Computed properties of PbHg3Se4 (I-42m)

PbHg3Se4 was modelled from PbCd3Se4 (I-42m; itself made from CdSe by substitution) by replacing Cd by Hg.

The geometry is from PBEsol (VASP, 450 eV cutoff) under symmetry constraints. Values from the hybrid HSE06 (VASP) and the machine-learned potential MACE-MPA-0 follow a separate relaxation.

Computing times, on virtual CPUs of a shared Intel Xeon server
Method | k-points | One run
PBEsol (VASP) | 5×5×5 | 2.1 min on 1 CPU
r2SCAN (VASP) | 5×5×5 | 2.6 min on 2 CPUs
HSE06 (VASP) | 3×3×3 | 4 min on 16 CPUs
MACE-MPA-0 | n/a | under 1 s on 1 CPU
One run is the wall time to compute the 8-atom cell from scratch, at fixed geometry with those k-points, plus any analysis of its bands, orbitals and charges, which differs between methods. Semilocal runs correct the energies, forces and stresses of HSE06 (VASP) for a coarse k-mesh, and a single run's time leaves them out.

Spin-orbit coupling is left out of the properties listed below, though the crystal holds Hg and Pb. The HSE06 k-mesh is coarse, which can put its gap about 0.05 eV off.

The crystal is tetragonal (I-42m). Its primitive cell in extended XYZ format, in Å:
8
Lattice="-3.1574 3.1574 6.2758 3.1574 -3.1574 6.2758 3.1574 3.1574 -6.2758" pbc="T T T"
Se 1.688 -1.688 7.945
Se -1.688 1.688 7.945
Se 1.47 1.47 -1.67
Se 1.688 1.688 4.606
Hg 0 0 0
Hg 0 3.157 3.138
Hg 3.157 0 3.138
Pb 0 0 6.276

Hg has 4 Se at 2.67 to 2.68 Å; Pb has 4 Se at 2.91 Å.

Property | Method and value
Band gap (eV) | PBEsol gives 0.52, HSE06 gives 1.25
Formation energy (eV/atom) | PBEsol gives −0.197, HSE06 gives −0.310, MACE-MPA-0 gives −0.238
Volume per atom (Å³) | PBEsol gives 31.28, HSE06 gives 32.00, MACE-MPA-0 gives 33.57
Bulk modulus (GPa) | PBEsol gives 46
Harmonic-mean electron mass (m_e) | PBEsol gives 0.224
Harmonic-mean hole mass (m_e) | PBEsol gives 0.85

In PBEsol the gap is indirect; the valence edge is mainly Se p.

At 0 K, PBEsol finds a vibration that is very soft or unstable, though PBEsol in the program GPAW finds no imaginary vibration at the zone centre.